Tetragonal LaV2B2 from first principles

LaV2B2 was derived from LaMn2B2 (I4/mmm) by replacing Mn by Ti, then replacing Ti by V.

Method
Structure relaxed by r2SCAN in the program VASP. Also run on that structure: the hybrid HSE06 (VASP) and RPA@r2SCAN (VASP). Relaxed separately: PBEsol (GPAW).

Computing times, on virtual CPUs of a shared Intel Xeon server
Method | k-points | One run
r2SCAN (VASP) | 10×10×10 | not given
r2SCAN (GPAW) | 10×10×10 | 5.6 min on 8 CPUs
PBEsol (GPAW) | 10×10×10 | 2.3 min on 6 CPUs
SCAN (VASP) | 10×10×10 | not given
OFR2 (VASP) | 10×10×10 | not given
HSE06 (VASP) | 8×8×8 | not given
RPA@r2SCAN (VASP) | n/a | not given
PBEsol+DMFT (w2dynamics) | 12×12×12 | not given
One run is the wall time to compute the 5-atom cell from scratch, at fixed geometry with those k-points, plus any analysis of its bands, orbitals and charges, which differs between methods. HSE06 (VASP) takes its exact exchange from every second k-point along each axis. The RPA's time for a cell covers about twenty starts of its program, on the primitive cell and several k-meshes, which count as one run. DMFT's k-points and times are for primitive cells, which can have fewer atoms, and one run covers its bands and all the iterations of its loop.

The RPA's numerical error is about 5 meV per atom in a crystal with a clear gap and 15 in one without, or at times three times that, so it doesn't resolve smaller differences. HSE06 tends to make a metal's bands too wide and its moments too large, so a GGA is often nearer to measurement. The density of states is a broadened average over interpolated bands, and can be 20% or more from the value at the Fermi level itself.

Structure
The crystal is tetragonal, I4/mmm (No. 139), with a = 3.707 Å, c = 11.296 Å. Its sites are B 4e (0, 0, 0.3512); V 4d (0, 1/2, 1/4); La 2a (0, 0, 0).

Properties
Property | Method and value
Formation energy (eV/atom) | r2SCAN gives −0.223, PBEsol gives −0.125, RPA@r2SCAN gives −0.169
Volume per atom (Å³) | r2SCAN gives 15.52, PBEsol gives 14.96
Density of states at E_F (states/eV per atom) | r2SCAN gives 0.71, HSE06 gives 0.42, PBEsol gives 0.96

It has no band gap in r2SCAN, and the states at the Fermi level are mainly V d. It has none in HSE06 either. Dynamical mean-field theory (PBEsol+DMFT in w2dynamics; U = 4.9 eV and J = 0.64 eV on V d; no 4f states) describes the paramagnet at 600 K. Such results depend on U and J. The paramagnet is a Fermi liquid. It has a mass enhancement of 1.2 and no large unscreened d moment.

Stability
At 0 K, the machine-learned potential PET-OMat-S finds no imaginary vibration in a supercell of 40 atoms.